Relaxed structures: NpS2

The amount of Sb in NpS2 was varied, by putting it in place of one S atom (5-fold site) in cells of 24, 12 and 6 atoms. In each cell the atoms and the lattice relaxed.

Sb substituting for S (5-fold site) in NpS2 (P4/nmm), 6.25% Sb, spin-polarized, relaxed in PBEsol:
{"group": "I4mm", "cell": {"a": 7.831, "c": 14.903}, "sites": [["Np", "2a", 0, 0, 0.1174], ["Np", "2a", 0, 0, 0.6308], ["Np", "4b", 0, 0.5, 0.1133], ["Np", "8c", 0.2413, 0.2413, 0.8813], ["S", "2a", 0, 0, 0.9289], ["S", "4b", 0, 0.5, 0.4287], ["S", "8c", 0.2492, 0.2492, 0.0702], ["S", "8d", 0, 0.2458, 0.2513], ["S", "8d", 0, 0.26, 0.7492], ["Sb", "2a", 0, 0, 0.4313]]}

Sb substituting for S (5-fold site) in NpS2 (P4/nmm), 12.5% Sb, spin-polarized, relaxed in PBEsol:
12
Lattice="-4.007 4.007 0 -4.007 -4.007 0 4.007 0 7.3677" pbc="T T T"
S -4.007 -3.943 0.004
S -5.947 -2.004 0.004
S -2.067 -2.004 0.004
S -4.007 -0.064 0.004
Np -6.011 0 1.853
Np -2.004 0 1.853
S -4.007 2.004 2.593
Sb -4.007 -2.004 2.724
S -2.004 0 4.702
S 2.004 0 4.702
Np 0 -2.004 5.336
Np 0 2.004 5.693
